Relaxed structures: Cu2ZnSiS4

In Cu2ZnSiS4, one Si atom in 4 was replaced by B, In or Bi. All runs used one cell of 32 atoms, in which the atoms and the lattice relaxed.

Cu2ZnSiS4 (Pmn21), relaxed in HISS:
{"group": "Pmn2_1", "cell": {"a": 7.319, "b": 6.466, "c": 6.13}, "sites": [["Cu", "4b", 0.2478, 0.1713, 0.0022], ["S", "2a", 0, 0.3616, 0.8753], ["S", "2a", 0, 0.677, 0.3395], ["S", "4b", 0.2356, 0.8307, 0.8776], ["Si", "2a", 0, 0.6701, 0.9925], ["Zn", "2a", 0, 0.3494, 0.4929]]}

B substituting for Si in Cu2ZnSiS4 (Pmn21), 1 in 4, relaxed in r2SCAN:
32
Lattice="0 6.3735 6.0751 0 -6.3796 6.0815 7.2199 -0.003 6.0783" pbc="T T T"
Cu 1.8 1.124 2.95
Zn 0 -2.277 3.149
S 1.898 -1.032 3.804
S 0 2.026 4.002
S 0 -4.332 4.16
B 0 -4.281 6.116
Cu 1.734 -1.155 6.089
Cu 5.478 -1.034 6.087
Si 0 2.084 6.141
Zn 3.689 2.193 6.125
S 1.571 -5.241 6.784
S 0 -2.449 6.757
S 5.648 1.136 6.781
S 1.732 1.034 6.862
S 0 4.092 6.869
S 3.634 -2.022 7.007
Cu 5.42 1.121 9.028
Zn 0 -2.27 9.058
Si 3.608 -2.093 9.155
Cu 1.756 1.124 9.151
Si 3.612 4.283 9.152
S 3.616 2.258 9.849
S 3.604 -4.118 9.852
S 1.867 -1.071 9.876
S 5.322 -1.035 9.882
S 5.353 5.305 9.873
Cu 5.486 -1.158 12.168
Cu 1.742 -1.037 12.165
Zn 3.531 2.19 12.203
S 5.488 1.031 12.94
S 3.585 -2.025 13.085
Cu 5.463 1.121 15.229

B substituting for Si in Cu2ZnSiS4 (Pmn21), 1 in 4, relaxed in PBEsol:
32
Lattice="0 6.3148 6.0327 0 -6.3236 6.0419 7.1717 -0.0044 6.0373" pbc="T T T"
Cu 1.789 1.109 2.929
Zn 0 -2.255 3.128
S 1.874 -1.007 3.789
S 0 2 3.957
S 0 -4.302 4.128
Cu 1.724 -1.141 6.044
Cu 5.44 -1.027 6.041
B 0 -4.245 6.075
Si 0 2.065 6.102
Zn 3.66 2.17 6.084
S 1.561 -5.201 6.745
S 0 -2.419 6.706
S 5.611 1.118 6.74
S 1.731 1.008 6.828
S 0 4.079 6.826
S 3.611 -1.996 6.941
Zn 0 -2.249 8.994
Cu 5.383 1.105 8.966
Si 3.584 -2.078 9.095
Cu 1.746 1.109 9.087
Si 3.588 4.241 9.09
S 3.579 -4.109 9.789
S 1.842 -1.049 9.821
S 5.297 -1.011 9.826
S 3.593 2.21 9.784
S 5.33 5.27 9.816
Cu 5.448 -1.145 12.081
Cu 1.732 -1.032 12.078
Zn 3.512 2.166 12.121
S 5.441 1.004 12.866
S 3.561 -2 12.979
Cu 5.425 1.104 15.124

B substituting for Si in Cu2ZnSiS4 (Pmn21), 1 in 4, relaxed in HSE06:
32
Lattice="0 6.4516 6.1137 0 -6.4574 6.1197 7.2343 -0.0029 6.1167" pbc="T T T"
Cu 1.803 1.14 2.963
Zn 0 -2.314 3.182
S 1.91 -1.053 3.813
S 0 2.058 4.05
S 0 -4.376 4.208
Cu 1.723 -1.175 6.135
Cu 5.5 -1.046 6.131
B 0 -4.339 6.155
Si 0 2.102 6.183
Zn 3.701 2.231 6.164
S 1.564 -5.295 6.81
S 0 -2.517 6.806
S 5.67 1.159 6.807
S 1.73 1.056 6.888
S 0 4.102 6.92
S 3.641 -2.054 7.069
Zn 0 -2.311 9.124
Cu 5.431 1.137 9.08
Si 3.615 -2.113 9.213
Cu 1.758 1.145 9.209
Si 3.619 4.342 9.21
S 3.611 -4.131 9.911
S 1.877 -1.094 9.921
S 5.324 -1.056 9.93
S 3.623 2.323 9.908
S 5.357 5.361 9.918
Cu 1.734 -1.049 12.247
Cu 5.511 -1.178 12.251
Zn 3.533 2.228 12.281
S 5.504 1.053 13.005
S 3.593 -2.057 13.186
Cu 5.477 1.142 15.325

In substituting for Si in Cu2ZnSiS4 (Pmn21), 1 in 4, relaxed in r2SCAN:
32
Lattice="0 6.4842 6.1802 0 -6.466 6.1612 7.3752 0.0091 6.1707" pbc="T T T"
Zn 0 -2.257 3.037
Cu 1.896 1.109 3.137
S 1.929 -1.105 3.873
S 0 2.097 4.009
In 0 -4.325 6.206
Cu 1.858 -1.068 6.17
Cu 5.473 -1.149 6.173
Si 0 2.17 6.174
Zn 3.692 2.235 6.235
S 0 4.219 6.85
S 1.74 1.128 6.897
S 1.963 -5.519 7.036
S 0 -2.026 7.023
S 5.412 0.956 7.046
S 3.646 -2.102 7.154
Cu 1.901 1.12 9.194
Zn 0 -2.167 9.311
Si 3.692 -2.127 9.312
Cu 5.479 1.118 9.308
Si 3.683 4.348 9.322
S 0 2.067 9.946
S 3.708 -4.152 10.038
S 5.447 -1.096 10.044
S 3.667 2.323 10.048
S 1.98 -1.046 10.053
S 5.395 5.429 10.062
Cu 1.902 -1.14 12.344
Cu 5.518 -1.059 12.341
Zn 3.683 2.244 12.405
S 5.636 1.137 13.067
S 3.729 -2.093 13.325
Cu 5.475 1.129 15.364

In substituting for Si in Cu2ZnSiS4 (Pmn21), 1 in 4, relaxed in PBEsol:
32
Lattice="0 6.4258 6.1356 0 -6.4098 6.1189 7.326 0.008 6.1273" pbc="T T T"
Zn 0 -2.23 3.018
Cu 1.884 1.094 3.119
S 1.906 -1.08 3.858
S 0 2.066 3.962
Cu 1.845 -1.055 6.122
Cu 5.437 -1.143 6.126
Si 0 2.151 6.134
In 0 -4.283 6.163
Zn 3.672 2.215 6.186
S 0 4.207 6.804
S 1.743 1.103 6.86
S 1.951 -5.484 6.999
S 0 -1.989 6.974
S 5.375 0.934 7.007
S 3.619 -2.075 7.082
Cu 1.887 1.104 9.125
Zn 0 -2.152 9.25
Si 3.666 -2.111 9.247
Cu 5.442 1.102 9.246
Si 3.66 4.307 9.255
S 0 2.042 9.865
S 3.685 -4.143 9.966
S 5.42 -1.072 9.985
S 1.953 -1.022 9.992
S 3.641 2.274 9.975
S 5.373 5.396 10.001
Cu 5.481 -1.047 12.249
Cu 1.889 -1.135 12.253
Zn 3.654 2.222 12.313
S 5.583 1.111 12.987
S 3.707 -2.067 13.21
Cu 5.439 1.112 15.252

Bi substituting for Si in Cu2ZnSiS4 (Pmn21), 1 in 4, spin-polarized, relaxed in r2SCAN:
32
Lattice="0 6.5066 6.2096 0 -6.4848 6.1867 7.4273 0.0109 6.1982" pbc="T T T"
Zn 0 -2.257 3.003
Cu 1.909 1.084 3.17
S 1.933 -1.135 3.893
S 0 2.113 4.03
Bi 0 -4.282 6.227
Cu 5.48 -1.158 6.205
Cu 1.865 -1.062 6.184
Si 0 2.188 6.195
Zn 3.697 2.259 6.255
S 1.754 1.147 6.898
S 0 4.242 6.852
S 2.064 -5.593 7.121
S 5.364 0.903 7.132
S 3.655 -2.12 7.205
S 0 -1.854 7.156
Cu 1.929 1.112 9.183
Zn 0 -2.144 9.436
Si 3.721 -2.144 9.363
Cu 5.518 1.095 9.368
Si 3.706 4.351 9.375
S 0 2.041 9.833
S 3.738 -4.165 10.088
S 5.495 -1.124 10.091
S 2.023 -1.042 10.112
S 3.69 2.331 10.099
S 5.404 5.454 10.123
Cu 1.948 -1.147 12.403
Cu 5.563 -1.052 12.383
Zn 3.73 2.27 12.453
S 5.673 1.158 13.096
S 3.773 -2.109 13.403
Cu 5.499 1.123 15.381

Bi substituting for Si in Cu2ZnSiS4 (Pmn21), 1 in 4, spin-polarized, relaxed in PBEsol:
32
Lattice="0 6.4441 6.1632 0 -6.4242 6.1422 7.3792 0.01 6.1527" pbc="T T T"
Zn 0 -2.224 2.984
Cu 1.894 1.081 3.155
S 1.911 -1.106 3.875
S 0 2.077 3.986
Cu 1.86 -1.062 6.138
Bi 0 -4.238 6.178
Cu 5.454 -1.156 6.154
Si 0 2.161 6.159
Zn 3.683 2.234 6.205
S 0 4.227 6.802
S 1.761 1.117 6.859
S 2.053 -5.553 7.081
S 3.633 -2.088 7.127
S 0 -1.813 7.104
S 5.326 0.881 7.091
Cu 1.924 1.099 9.121
Si 3.696 -2.123 9.293
Cu 5.485 1.091 9.308
Si 3.684 4.311 9.303
Zn 0 -2.131 9.369
S 0 2.019 9.741
S 3.714 -4.153 10.009
S 5.469 -1.096 10.027
S 1.995 -1.017 10.044
S 3.665 2.281 10.02
S 5.384 5.417 10.055
Cu 1.925 -1.146 12.307
Cu 5.519 -1.052 12.29
Zn 3.697 2.244 12.357
S 5.619 1.127 13.012
S 3.746 -2.078 13.28
Cu 5.456 1.109 15.274

Bi substituting for Si in Cu2ZnSiS4 (Pmn21), 1 in 4, spin-polarized, relaxed in HISS:
32
Lattice="0 6.5519 6.2075 0 -6.5338 6.1887 7.442 0.009 6.1981" pbc="T T T"
Zn 0 -2.266 3.02
Cu 1.914 1.107 3.169
S 1.954 -1.156 3.862
S 0 2.153 4.052
Cu 5.501 -1.178 6.198
Cu 1.878 -1.065 6.18
Si 0 2.201 6.197
Bi 0 -4.356 6.253
Zn 3.668 2.288 6.257
S 1.73 1.167 6.896
S 0 4.228 6.87
S 2.069 -5.605 7.082
S 0 -1.96 7.121
S 5.373 0.937 7.091
S 3.667 -2.152 7.224
Cu 1.932 1.111 9.214
Zn 0 -2.176 9.424
Si 3.729 -2.161 9.36
Cu 5.528 1.116 9.367
Si 3.713 4.381 9.37
S 0 2.092 9.913
S 3.744 -4.156 10.097
S 2.03 -1.081 10.083
S 5.488 -1.147 10.06
S 3.698 2.387 10.106
S 5.412 5.462 10.092
Cu 1.941 -1.169 12.396
Cu 5.564 -1.056 12.378
Zn 3.774 2.297 12.455
S 5.712 1.176 13.094
S 3.775 -2.143 13.422
Cu 5.51 1.12 15.412

Bi substituting for Si in Cu2ZnSiS4 (Pmn21), 1 in 4, spin-polarized, relaxed in HSE06:
32
Lattice="0 6.5709 6.233 0 -6.5512 6.2123 7.4767 0.0099 6.2227" pbc="T T T"
Zn 0 -2.28 3.026
Cu 1.924 1.11 3.181
S 1.962 -1.153 3.884
S 0 2.146 4.063
Cu 5.522 -1.18 6.226
Cu 1.882 -1.073 6.206
Si 0 2.207 6.221
Bi 0 -4.357 6.272
Zn 3.693 2.294 6.285
S 1.741 1.164 6.924
S 0 4.249 6.887
S 2.074 -5.629 7.119
S 5.402 0.932 7.129
S 3.682 -2.147 7.249
S 0 -1.943 7.153
Cu 1.941 1.122 9.242
Si 3.746 -2.165 9.4
Cu 5.552 1.12 9.404
Si 3.73 4.396 9.41
Zn 0 -2.182 9.467
S 0 2.082 9.934
S 3.761 -4.175 10.131
S 2.041 -1.073 10.13
S 5.515 -1.144 10.107
S 3.715 2.386 10.141
S 5.435 5.488 10.14
Cu 1.955 -1.171 12.449
Cu 5.594 -1.063 12.429
Zn 3.783 2.304 12.507
S 5.736 1.174 13.147
S 3.794 -2.137 13.472
Cu 5.536 1.132 15.465
